Relaxed structures: WMo3Ru4

In WMo3Ru4, every Ru atom was replaced by Co or Ni. Each began in the structure of WMo3Ru4, and the atoms and the lattice relaxed within its symmetry.

WMo3Ni4 (P-6m2), held on the lattice of WMo3Ru4, relaxed in PBE (VASP):
{"group": "P-6m2", "cell": {"a": 2.773, "c": 17.817}, "sites": [["Mo", "1f", "2/3", "1/3", 0.5], ["Mo", "2i", "2/3", "1/3", 0.25], ["Ni", "2h", "1/3", "2/3", 0.124], ["Ni", "2h", "1/3", "2/3", 0.3751], ["W", "1e", "2/3", "1/3", 0]]}
